Crystal record: ZnIn8 (I4/mmm)

ZnIn8 was derived from AuIn8 (I4/mmm) by replacing Au by Zn.

Method
PBEsol: plane-wave DFT (GPAW), gave the structure
SevenNet-l3i5: machine-learned potential, relaxed for itself
r2SCAN: meta-GGA DFT (VASP), relaxed for itself

Computing times, on virtual CPUs of a shared AMD EPYC server
Method | k-points | One run
PBEsol (GPAW) | 7×7×7 | 3.3 min on 4 CPUs
MS-B86bl (VASP) | 7×7×7 | not given
r2SCAN (VASP) | 7×7×7 | not given
SevenNet-l3i5 | n/a | under 1 s on 1 CPU
One run is the wall time to compute the 9-atom cell from scratch, at fixed geometry with those k-points, plus any analysis of its bands, orbitals and charges, which differs between methods.

In a related crystal, the density of states at E_F still moved on a denser k-mesh. The density of states is a broadened average over interpolated bands, and can be 20% or more from the value at the Fermi level itself.

Structure
The crystal is tetragonal (I4/mmm). Its primitive cell in extended XYZ format, in Å:
9
Lattice="-4.9219 4.9219 2.2347 4.9219 -4.9219 2.2347 4.9219 4.9219 -2.2347" pbc="T T T"
In 3.341 3.341 0
In 1.581 1.581 2.235
In 1.581 -1.581 2.235
In -1.581 1.581 2.235
In 3.227 0 0
In 6.617 0 0
In 0 3.227 0
In 0 6.617 0
Zn 0 0 0

Properties
Property | Method and value
Formation energy (eV/atom) | PBEsol gives 0.041, SevenNet-l3i5 gives 0.033, r2SCAN gives 0.046
Volume per atom (Å³) | PBEsol gives 24.06, SevenNet-l3i5 gives 26.61, r2SCAN gives 25.03
Density of states at E_F (states/eV per atom) | PBEsol gives 0.41, r2SCAN gives 0.38

It has no band gap in PBEsol, and the states at the Fermi level are mainly In p and In s.

Stability
At 0 K, SevenNet-l3i5 finds a vibration that is very soft or unstable. In PBEsol it is unstable against its elements.